Relaxed structures: Li3NbO4

In Li3NbO4, one Nb atom in 4 was replaced by Zn, Sr or Y. All runs used one cell of 32 atoms, in which the atoms and the lattice relaxed.

Li3NbO4 (I-43m), relaxed in optPBE-vdW (VASP):
{"group": "I-43m", "cell": {"a": 8.469}, "sites": [["Li", "24g", 0.1068, 0.3787, 0.3787], ["Nb", "8c", 0.1405, 0.1405, 0.1405], ["O", "8c", 0.1136, 0.1136, 0.8864], ["O", "24g", 0.123, 0.123, 0.3626]]}

Zn substituting for Nb in Li3NbO4 (I-43m), 1 in 4, spin-polarized, relaxed in r2SCAN (our DFT code):
{"group": "R3m", "cell": {"a": 11.801, "c": 7.288}, "sites": [["Li", "9b", 0.0884, 0.1767, 0.4328], ["Li", "9b", 0.1702, 0.3404, 0.0947], ["Li", "18c", 0.0853, 0.4106, 0.4035], ["Nb", "9b", 0.1876, 0.0938, 0.0935], ["O", "3a", 0, 0, 0.2239], ["O", "9b", 0.0775, 0.1551, 0.9271], ["O", "9b", 0.1548, 0.0774, 0.5883], ["O", "9b", 0.172, 0.3439, 0.5853], ["O", "18c", 0.0899, 0.4216, 0.9071], ["Zn", "3a", 0, 0, 0.7471]]}

Zn substituting for Nb in Li3NbO4 (I-43m), 1 in 4, spin-polarized, relaxed in PBEsol (our DFT code):
{"group": "R3m", "cell": {"a": 11.786, "c": 7.259}, "sites": [["Li", "9b", 0.0872, 0.1743, 0.4335], ["Li", "9b", 0.1707, 0.3414, 0.0958], ["Li", "18c", 0.0857, 0.4104, 0.4024], ["Nb", "9b", 0.1874, 0.0937, 0.0928], ["O", "3a", 0, 0, 0.2259], ["O", "9b", 0.0772, 0.1544, 0.9274], ["O", "9b", 0.157, 0.0785, 0.589], ["O", "9b", 0.1715, 0.3431, 0.5856], ["O", "18c", 0.0901, 0.4218, 0.9075], ["Zn", "3a", 0, 0, 0.7427]]}

Zn substituting for Nb in Li3NbO4 (I-43m), 1 in 4, spin-polarized, relaxed in optPBE-vdW (VASP):
{"group": "R3m", "cell": {"a": 11.926, "c": 7.347}, "sites": [["Li", "9b", 0.0873, 0.1746, 0.4341], ["Li", "9b", 0.1701, 0.3402, 0.0951], ["Li", "18c", 0.0855, 0.4094, 0.4016], ["Nb", "9b", 0.1879, 0.0939, 0.0933], ["O", "3a", 0, 0, 0.2264], ["O", "9b", 0.0776, 0.1551, 0.9293], ["O", "9b", 0.1589, 0.0795, 0.5876], ["O", "9b", 0.1717, 0.3435, 0.5862], ["O", "18c", 0.0904, 0.4217, 0.9074], ["Zn", "3a", 0, 0, 0.7421]]}

Zn substituting for Nb in Li3NbO4 (I-43m), 1 in 4, spin-polarized, relaxed in HSE06 (our DFT code):
{"group": "R3m", "cell": {"a": 11.782, "c": 7.356}, "sites": [["Li", "9b", 0.0888, 0.1777, 0.4332], ["Li", "9b", 0.1706, 0.3413, 0.094], ["Li", "18c", 0.085, 0.4103, 0.4042], ["Nb", "9b", 0.188, 0.094, 0.0948], ["O", "3a", 0, 0, 0.2206], ["O", "9b", 0.0774, 0.1548, 0.9305], ["O", "9b", 0.154, 0.077, 0.5857], ["O", "9b", 0.1728, 0.3456, 0.587], ["O", "18c", 0.0901, 0.4214, 0.9049], ["Zn", "3a", 0, 0, 0.749]]}

Sr substituting for Nb in Li3NbO4 (I-43m), 1 in 4, spin-polarized, relaxed in r2SCAN (our DFT code):
{"group": "R3m", "cell": {"a": 12.368, "c": 7.19}, "sites": [["Li", "9b", 0.0094, 0.5047, 0.7495], ["Li", "9b", 0.1069, 0.2137, 0.4045], ["Li", "18c", 0.0649, 0.3946, 0.3974], ["Nb", "9b", 0.181, 0.0905, 0.0974], ["O", "3a", 0, 0, 0.2566], ["O", "9b", 0.0767, 0.1535, 0.9564], ["O", "9b", 0.1765, 0.3531, 0.5849], ["O", "9b", 0.2097, 0.1048, 0.5963], ["O", "18c", 0.0975, 0.4203, 0.9154], ["Sr", "3a", 0, 0, 0.6998]]}

Sr substituting for Nb in Li3NbO4 (I-43m), 1 in 4, spin-polarized, relaxed in PBEsol (our DFT code):
{"group": "R3m", "cell": {"a": 12.036, "c": 7.478}, "sites": [["Li", "9b", 0.0057, 0.5028, 0.7541], ["Li", "9b", 0.0875, 0.1749, 0.4215], ["Li", "18c", 0.0791, 0.3945, 0.3925], ["Nb", "9b", 0.1879, 0.094, 0.0996], ["O", "3a", 0, 0, 0.2381], ["O", "9b", 0.0786, 0.1572, 0.9607], ["O", "9b", 0.1742, 0.3484, 0.592], ["O", "9b", 0.1831, 0.0916, 0.57], ["O", "18c", 0.0931, 0.4206, 0.9138], ["Sr", "3a", 0, 0, 0.7301]]}

Sr substituting for Nb in Li3NbO4 (I-43m), 1 in 4, spin-polarized, relaxed in optPBE-vdW (VASP):
{"group": "R3m", "cell": {"a": 12.393, "c": 7.369}, "sites": [["Li", "9b", 0.0082, 0.5041, 0.7532], ["Li", "9b", 0.0971, 0.1943, 0.4109], ["Li", "18c", 0.0696, 0.3918, 0.3924], ["Nb", "9b", 0.185, 0.0925, 0.0977], ["O", "3a", 0, 0, 0.2627], ["O", "9b", 0.0767, 0.1534, 0.9652], ["O", "9b", 0.176, 0.352, 0.5839], ["O", "9b", 0.2006, 0.1003, 0.5825], ["O", "18c", 0.0961, 0.4194, 0.9146], ["Sr", "3a", 0, 0, 0.7153]]}

Sr substituting for Nb in Li3NbO4 (I-43m), 1 in 4, spin-polarized, relaxed in HSE06 (our DFT code):
{"group": "R3m", "cell": {"a": 12.368, "c": 7.211}, "sites": [["Li", "9b", 0.009, 0.5045, 0.747], ["Li", "9b", 0.1106, 0.5553, 0.0672], ["Li", "18c", 0.0002, 0.2712, 0.7295], ["Nb", "9b", 0.1796, 0.0898, 0.0983], ["O", "3a", 0, 0, 0.2515], ["O", "9b", 0.0764, 0.1528, 0.9573], ["O", "9b", 0.1771, 0.3541, 0.5892], ["O", "9b", 0.2113, 0.1056, 0.6013], ["O", "18c", 0.0986, 0.421, 0.915], ["Sr", "3a", 0, 0, 0.7005]]}

Y substituting for Nb in Li3NbO4 (I-43m), 1 in 4, spin-polarized, relaxed in r2SCAN (our DFT code):
{"group": "R3m", "cell": {"a": 12.067, "c": 7.339}, "sites": [["Li", "9b", 0.0007, 0.5004, 0.7603], ["Li", "9b", 0.0948, 0.1896, 0.4221], ["Li", "18c", 0.0746, 0.3967, 0.3973], ["Nb", "9b", 0.1858, 0.0929, 0.0983], ["O", "3a", 0, 0, 0.2363], ["O", "9b", 0.0779, 0.1558, 0.9467], ["O", "9b", 0.1748, 0.3495, 0.586], ["O", "9b", 0.179, 0.0895, 0.5794], ["O", "18c", 0.0933, 0.4212, 0.9118], ["Y", "3a", 0, 0, 0.7309]]}

Y substituting for Nb in Li3NbO4 (I-43m), 1 in 4, spin-polarized, relaxed in PBEsol (our DFT code):
{"group": "R3m", "cell": {"a": 11.952, "c": 7.412}, "sites": [["Li", "9b", 0.0896, 0.1791, 0.4246], ["Li", "9b", 0.1681, 0.3362, 0.094], ["Li", "18c", 0.0795, 0.3982, 0.3949], ["Nb", "9b", 0.1878, 0.0939, 0.0972], ["O", "3a", 0, 0, 0.232], ["O", "9b", 0.0783, 0.1565, 0.9482], ["O", "9b", 0.1729, 0.3459, 0.5898], ["O", "9b", 0.1756, 0.0878, 0.5796], ["O", "18c", 0.0924, 0.4212, 0.9111], ["Y", "3a", 0, 0, 0.7319]]}

Y substituting for Nb in Li3NbO4 (I-43m), 1 in 4, spin-polarized, relaxed in optPBE-vdW (VASP):
{"group": "R3m", "cell": {"a": 12.119, "c": 7.463}, "sites": [["Li", "9b", 0.0912, 0.1823, 0.424], ["Li", "9b", 0.1677, 0.3355, 0.094], ["Li", "18c", 0.0778, 0.3974, 0.3945], ["Nb", "9b", 0.1874, 0.0937, 0.0974], ["O", "3a", 0, 0, 0.2352], ["O", "9b", 0.0781, 0.1562, 0.9487], ["O", "9b", 0.1735, 0.3471, 0.5884], ["O", "9b", 0.177, 0.0885, 0.5804], ["O", "18c", 0.093, 0.4211, 0.9112], ["Y", "3a", 0, 0, 0.732]]}

Y substituting for Nb in Li3NbO4 (I-43m), 1 in 4, spin-polarized, relaxed in HSE06 (our DFT code):
{"group": "R3m", "cell": {"a": 12.035, "c": 7.387}, "sites": [["Li", "9b", 0.0002, 0.5001, 0.7584], ["Li", "9b", 0.096, 0.1921, 0.4205], ["Li", "18c", 0.0713, 0.3955, 0.4], ["Nb", "9b", 0.1851, 0.0925, 0.0987], ["O", "3a", 0, 0, 0.2318], ["O", "9b", 0.0778, 0.1556, 0.9478], ["O", "9b", 0.1756, 0.3512, 0.5875], ["O", "9b", 0.1763, 0.0882, 0.5781], ["O", "18c", 0.0935, 0.4216, 0.9097], ["Y", "3a", 0, 0, 0.7377]]}
